Trigonal CoAgNi from first principles

CoAgNi was built from CoAgCu (P3m1; itself made from Ag by substitution) by replacing Cu by Ni.

VASP relaxed the cell in PBEsol, with PBE PAW potentials (Co, Ni, Ag), a 500 eV cutoff, Gaussian smearing of 0.1 eV. A copy was also relaxed with the machine-learned potential PET-OMat-S.

Computing times, on virtual CPUs of a shared server
Method | k-points | One run
PBEsol (VASP) | 15×15×3 | 3.3 min on 2 CPUs
PET-OMat-S | n/a | under 1 s on 1 CPU
One run is the wall time to compute the 6-atom cell from scratch, at fixed geometry with those k-points, plus any analysis of its bands, orbitals and charges, which differs between methods.

Bulk CoAgNi was computed with one antiparallel order, which can lower its symmetry. At its relaxed geometry under PBEsol, the parallel order ends within 15 meV per magnetic atom, so the true order is left open.

The crystal is trigonal (P3m1). Its 6-atom cell in POSCAR format:
CoAgNi
1.0
2.6233 0 0
-1.3116 2.2718 0
0 0 12.7316
Co Ni Ag
2 2 2
Direct
0 0 0.0113
0 0 0.5113
0.6667 0.3333 0.156
0.6667 0.3333 0.656
0.3333 0.6667 0.3326
0.3333 0.6667 0.8326

Property | Method and value
Formation energy (eV/atom) | PET-OMat-S gives 0.265
Volume per atom (Å³) | PET-OMat-S gives 13.26
Bulk modulus (GPa) | PET-OMat-S gives 142

At 0 K, PET-OMat-S finds no imaginary vibration at the zone centre. In PBEsol it is unstable against its elements.